Orthorhombic ReCrO4 from first principles

The starting structure is Materials Project mp-1278503.

How was it computed?
Structure relaxed by PBE in the program VASP. Relaxed separately: the machine-learned potential MACE-MPA-0.

Computing times, on virtual CPUs of a shared server
Method | k-points | One run
PBE (VASP) | 8×8×8 | 4.2 min on 12 CPUs
MACE-MPA-0 | n/a | under 1 s on 1 CPU
One run is the wall time to compute the 12-atom cell from scratch, at fixed geometry with those k-points, plus any analysis of its bands, orbitals and charges, which differs between methods.

PBE often misses the gap of magnetic compounds like this one. Bulk ReCrO4 was computed with one antiparallel order, which can lower its symmetry. At its relaxed geometry under PBE, the parallel order ends about 60 meV per magnetic atom higher, and no other order was tried. The k-mesh alone can make changes of about 3% in the density of states, so its trend here is hardly resolved.

Where are the atoms?
The crystal is orthorhombic (Immm). Its primitive cell in POSCAR format:
ReCrO4
1.0
3.4023 -3.2819 -2.8291
3.4023 3.2819 -2.8291
0 0 5.6582
O Cr Re
8 2 2
Direct
0.8091 0.8091 0.059
0.7767 0.7767 0.5265
0.1912 0.1912 0.441
0.2236 0.2236 0.9735
0.7044 0.2959 0.9923
0.7044 0.2959 0.5077
0.2959 0.7044 0.9923
0.2959 0.7044 0.5077
0.5001 0.5001 0.25
0.5001 0.5001 0.75
0.0001 0.0001 0.9758
0.0001 0.0001 0.5242

What does the calculation predict?
Property | Method and value
Formation energy (eV/atom) | PBE gives −1.716
Spin moment per atom (μB) | PBE gives 0.01
Volume per atom (Å³) | PBE gives 10.53, MACE-MPA-0 gives 10.81
Bulk modulus (GPa) | MACE-MPA-0 gives 208

It has no band gap in PBE, and the states at the Fermi level are mainly Re d and Cr d.

What has been measured?
A sample of this composition has been made, with a cell that fits P42/mnm (Mikhailova et al., 2009).

What is known of its stability?
At 0 K, MACE-MPA-0 finds no imaginary vibration at the zone centre.